Relaxed structures: Sn5Ge9Si2

One point defect at a time was put into Sn5Ge9Si2: Ge vacancy (site 7 of 9); Sn vacancy (site 2 of 5). The perfect cell has 48 atoms. Its lattice was held, and the atoms relaxed.

Sn5Ge9Si2 (Cm), relaxed in r2SCAN:
{"group": "Cm", "cell": {"a": 7.259, "b": 4.191, "c": 27.675, "beta": 95.02}, "sites": [["Ge", "2a", 0.0019, 0, 0.006], ["Ge", "2a", 0.0289, 0.5, 0.5867], ["Ge", "2a", 0.1235, 0, 0.3704], ["Ge", "2a", 0.1594, 0.5, 0.9784], ["Ge", "2a", 0.2473, 0, 0.7419], ["Ge", "2a", 0.2511, 0.5, 0.2534], ["Ge", "2a", 0.281, 0.5, 0.3429], ["Ge", "2a", 0.379, 0, 0.1368], ["Ge", "2a", 0.4086, 0, 0.226], ["Si", "2a", 0.3709, 0.5, 0.6126], ["Si", "2a", 0.4998, 0, 0.4992], ["Sn", "2a", 0.0342, 0, 0.1024], ["Sn", "2a", 0.1276, 0.5, 0.8825], ["Sn", "2a", 0.1556, 0, 0.4668], ["Sn", "2a", 0.279, 0, 0.837], ["Sn", "2a", 0.4024, 0.5, 0.7071]]}

Sn5Ge9Si2 (Cm), relaxed in PBEsol:
{"group": "Cm", "cell": {"a": 7.235, "b": 4.177, "c": 27.684, "beta": 95.0}, "sites": [["Ge", "2a", 0.0913, 0.5, 0.7736], ["Ge", "2a", 0.1209, 0.5, 0.8628], ["Ge", "2a", 0.2189, 0, 0.6569], ["Ge", "2a", 0.2489, 0, 0.7464], ["Ge", "2a", 0.2529, 0.5, 0.2586], ["Ge", "2a", 0.3404, 0, 0.0211], ["Ge", "2a", 0.3765, 0.5, 0.6295], ["Ge", "2a", 0.4711, 0, 0.4135], ["Ge", "2a", 0.498, 0.5, 0.9937], ["Si", "2a", 0.0001, 0.5, 0.5008], ["Si", "2a", 0.1293, 0, 0.388], ["Sn", "2a", 0.0979, 0, 0.2938], ["Sn", "2a", 0.2213, 0.5, 0.1637], ["Sn", "2a", 0.3443, 0.5, 0.5333], ["Sn", "2a", 0.3723, 0, 0.1169], ["Sn", "2a", 0.4658, 0.5, 0.8975]]}

A neutral Ge vacancy (site 7 of 9) in Sn5Ge9Si2 (Cm), 48-atom cell, relaxed in r2SCAN:
47
Lattice="-6.2869 -3.6297 0 6.2869 -3.6297 0 2.0956 1.2099 27.5691" pbc="T T T"
Ge 0.002 -4.839 0.522
Ge -2.094 -1.209 0.522
Ge 2.097 -1.209 0.498
Sn 0.002 -4.84 3.193
Sn 4.192 -4.838 3.193
Sn 2.094 -1.211 3.177
Sn -4.19 -2.426 4.492
Sn 0.003 -2.418 4.493
Sn 4.187 -2.415 4.492
Ge -4.19 -2.421 7.133
Ge -0.002 -2.421 7.134
Ge 4.191 -2.418 7.133
Sn -2.097 -3.63 8.125
Sn 2.095 -3.63 8.113
Sn 0 0 8.113
Si 2.094 -3.631 10.739
Si -0.002 0 10.739
Si -2.097 -3.63 10.757
Ge 0.006 -4.845 11.485
Ge 4.19 -4.832 11.485
Ge 2.086 -1.215 11.485
Si 0.012 -4.849 13.91
Si 4.189 -4.825 13.91
Si 2.077 -1.22 13.911
Sn -4.167 -2.437 14.825
Sn -0.031 -2.438 14.83
Sn 4.188 -2.39 14.825
Ge -0.053 -2.45 17.513
Ge -4.157 -2.449 17.506
Ge 4.183 -2.375 17.506
Ge 2.088 -3.636 18.154
Ge 6.278 -3.633 18.154
Ge -2.112 -3.639 18.607
Ge 2.102 -3.628 20.603
Ge 6.292 -3.625 20.603
Ge -0.085 -4.782 21.13
Ge -2.088 -1.312 21.13
Ge 2.2 -1.15 21.113
Ge -0.014 -4.825 23.601
Ge -2.091 -1.229 23.601
Ge 2.124 -1.193 23.588
Sn -4.185 -2.419 24.609
Sn 0.008 -2.415 24.605
Sn 4.195 -2.415 24.609
Ge 2.089 -6.044 27.299
Ge 0.012 -2.413 27.297
Ge 4.193 -2.428 27.299

A neutral Ge vacancy (site 7 of 9) in Sn5Ge9Si2 (Cm), 48-atom cell, relaxed in PBEsol:
47
Lattice="-6.2653 -3.6173 0 6.2653 -3.6173 0 2.0884 1.2058 27.5785" pbc="T T T"
Ge 2.087 -1.207 0.441
Ge -0.001 -4.824 0.485
Ge -2.09 -1.206 0.485
Sn 2.083 -1.209 3.131
Sn 0.001 -4.823 3.164
Sn 4.177 -4.822 3.164
Sn -4.175 -2.425 4.499
Sn 0.006 -2.408 4.504
Sn 4.166 -2.404 4.499
Ge -4.174 -2.414 7.146
Ge 4.176 -2.407 7.146
Ge -0.004 -2.414 7.152
Sn 2.089 -3.618 8.146
Sn 6.265 -3.616 8.146
Sn -2.09 -3.618 8.166
Si -2.086 -3.616 10.803
Si 2.09 -3.617 10.774
Si 6.266 -3.616 10.774
Ge 0.012 -4.828 11.522
Ge 4.179 -4.81 11.522
Ge 2.08 -1.211 11.521
Si 0.023 -4.834 13.953
Si 4.179 -4.798 13.953
Si 2.069 -1.217 13.952
Sn -4.14 -2.432 14.891
Sn -0.034 -2.431 14.892
Sn 4.178 -2.369 14.891
Ge -4.096 -2.462 17.578
Ge -0.084 -2.46 17.58
Ge 4.174 -2.316 17.578
Ge 2.087 -3.62 18.152
Ge 6.262 -3.617 18.152
Ge -2.092 -3.619 18.923
Ge 2.092 -3.617 20.608
Ge 6.268 -3.614 20.608
Ge -0.15 -4.732 21.029
Ge -2.085 -1.381 21.029
Ge 2.244 -1.116 21.027
Ge -0.029 -4.807 23.517
Ge -2.089 -1.239 23.517
Ge 2.116 -1.19 23.516
Sn 2.081 -6.026 24.562
Sn 0.006 -2.408 24.562
Sn 4.176 -2.419 24.562
Ge 2.073 -6.021 27.256
Ge 0.013 -2.404 27.257
Ge 4.176 -2.428 27.256

A neutral Sn vacancy (site 2 of 5) in Sn5Ge9Si2 (Cm), 48-atom cell, relaxed in r2SCAN:
47
Lattice="-6.2869 -3.6297 0 6.2869 -3.6297 0 2.0956 1.2099 27.5691" pbc="T T T"
Ge 0.022 -4.85 0.754
Ge -2.113 -1.22 0.752
Ge 2.098 -1.185 0.754
Sn 0.486 -5.116 3.438
Sn -4.188 -4.281 3.438
Sn -2.576 -1.487 3.433
Sn 0.001 -2.418 4.43
Sn 4.194 -2.42 4.43
Ge -4.196 -2.423 6.576
Ge -0.002 -2.421 7.08
Ge 4.189 -2.421 7.08
Sn 2.093 -3.765 7.939
Sn -2.214 -3.564 7.939
Sn 0.113 0.065 7.942
Si -2.109 -3.624 10.573
Si 2.094 -3.644 10.573
Si 0.01 0.006 10.574
Ge -0.005 -4.838 11.314
Ge -2.094 -1.209 11.315
Ge 2.094 -1.215 11.314
Si -0.005 -4.838 13.744
Si -2.093 -1.208 13.746
Si 2.095 -1.215 13.744
Sn -4.193 -2.421 14.648
Sn -0.001 -2.421 14.658
Sn 4.19 -2.42 14.658
Ge -4.192 -2.42 17.331
Ge 0.001 -2.42 17.337
Ge 4.192 -2.419 17.337
Ge -2.096 -3.627 18.115
Ge 2.098 -3.632 18.115
Ge -0.001 -0.001 18.116
Ge -2.096 -3.626 20.602
Ge 2.099 -3.631 20.602
Ge -0.001 -0.001 20.602
Ge 0 -4.839 21.375
Ge -2.095 -1.21 21.398
Ge 2.096 -1.21 21.375
Ge 0.001 -4.839 23.845
Ge 2.096 -1.21 23.845
Ge -2.095 -1.21 23.881
Sn -4.203 -2.427 24.843
Sn 0.013 -2.427 24.843
Sn 4.192 -2.405 24.843
Ge -4.19 -2.419 27.523
Ge 0.004 -2.42 27.523
Ge 4.193 -2.416 27.523

A neutral Sn vacancy (site 2 of 5) in Sn5Ge9Si2 (Cm), 48-atom cell, relaxed in PBEsol:
47
Lattice="-6.2653 -3.6173 0 6.2653 -3.6173 0 2.0884 1.2058 27.5785" pbc="T T T"
Ge 0.019 -4.832 0.787
Ge -2.103 -1.214 0.785
Ge 2.09 -1.184 0.787
Sn 0.501 -5.111 3.469
Sn -4.176 -4.246 3.469
Sn -2.582 -1.491 3.465
Sn 0.002 -2.411 4.433
Sn 4.178 -2.41 4.433
Ge -4.181 -2.414 6.449
Ge -0.003 -2.413 7.079
Ge 4.174 -2.413 7.079
Sn 2.085 -3.788 7.925
Sn -2.238 -3.534 7.925
Sn 0.143 0.083 7.927
Si -2.107 -3.609 10.557
Si 2.087 -3.637 10.557
Si 0.014 0.008 10.558
Ge -0.009 -4.82 11.297
Ge -2.085 -1.204 11.299
Ge 2.086 -1.214 11.297
Si -0.008 -4.82 13.731
Si -2.084 -1.203 13.733
Si 2.087 -1.214 13.731
Sn -4.179 -2.413 14.641
Sn -0.001 -2.413 14.659
Sn 4.175 -2.412 14.659
Ge -4.178 -2.412 17.328
Ge 0.002 -2.412 17.339
Ge 4.177 -2.41 17.339
Ge -2.09 -3.613 18.118
Ge 2.091 -3.62 18.118
Ge -0.001 0 18.119
Ge -2.089 -3.612 20.612
Ge 2.093 -3.62 20.612
Ge -0.002 -0.001 20.612
Ge 0 -4.823 21.384
Ge -2.087 -1.205 21.412
Ge 2.089 -1.206 21.384
Ge 0.002 -4.821 23.86
Ge -2.086 -1.205 23.902
Ge 2.091 -1.205 23.86
Sn -4.19 -2.419 24.877
Sn 0.016 -2.419 24.879
Sn 4.179 -2.394 24.879
Ge -4.174 -2.41 27.559
Ge 0.003 -2.411 27.56
Ge 4.179 -2.41 27.56
